Computed properties of Li2SnGeSe4 (Cm)

This crystal was built from Li2SnGeS4 (Cm) by replacing S by Se.

How was it computed?
The geometry is from HSE06 (our DFT code, 420 eV cutoff) under symmetry constraints. Single-point runs followed with mBJ (VASP). Values from r2SCAN (our DFT code) and the machine-learned potential SevenNet-l3i5 follow a separate relaxation.

Computing times, on virtual CPUs of a shared AMD EPYC server
Method | k-points | One run
HSE06 (our DFT code) | 3×3×3 | 72 s on 1 CPU
r2SCAN (our DFT code) | 5×5×5 | 76 s on 1 CPU
mBJ (VASP) | 5×5×5 | not given
DSH (VASP) | 3×3×3 | not given
SevenNet-l3i5 | n/a | under 1 s on 1 CPU
One run is the wall time to compute the 8-atom cell from scratch, at fixed geometry with those k-points, plus any analysis of its bands, orbitals and charges, which differs between methods. One run of DSH (VASP) leaves out the run for its permittivity. Semilocal runs correct the energies, forces and stresses of HSE06 (our DFT code) for a coarse k-mesh, and a single run's time leaves them out.

The HSE06 k-mesh is coarse, which can put its gap about 0.05 eV off.

Where are the atoms?
The crystal is monoclinic (Cm). Its primitive cell in fractional coordinates:
a, b, c = 6.481, 6.481, 6.261 Å; α, β, γ = 115.53°, 115.53°, 96.04°
Li 0.7539 0.2455 0.0015
Li 0.2455 0.7539 0.0015
Se 0.1416 0.1416 0.0547
Se 0.4737 0.4737 0.8426
Se 0.8543 0.4533 0.5099
Se 0.4533 0.8543 0.5099
Ge 0.4841 0.4841 0.4723
Sn 0.0592 0.0592 0.5444

Li has 4 Se at 2.59 to 2.60 Å; Sn has 4 Se at 2.78 to 3.05 Å; Ge has 4 Se at 2.35 to 2.38 Å.

What does the calculation predict?
Method | Band gap (eV) | Formation energy (eV/atom) | Volume per atom (Å³) | Harmonic-mean electron mass (m_e)
HSE06 | 2.10 | −0.761 | 25.00 | n/a
r2SCAN | 1.72 | −0.780 | 25.08 | 0.441
SevenNet-l3i5 | n/a | −0.688 | 26.03 | n/a
mBJ | 1.90 | n/a | n/a | 0.514

In HSE06 the gap is indirect.

What is known of its stability?
At 0 K, HSE06 finds no imaginary vibration at the zone centre, though PBEsol in our DFT code finds it unstable against strain.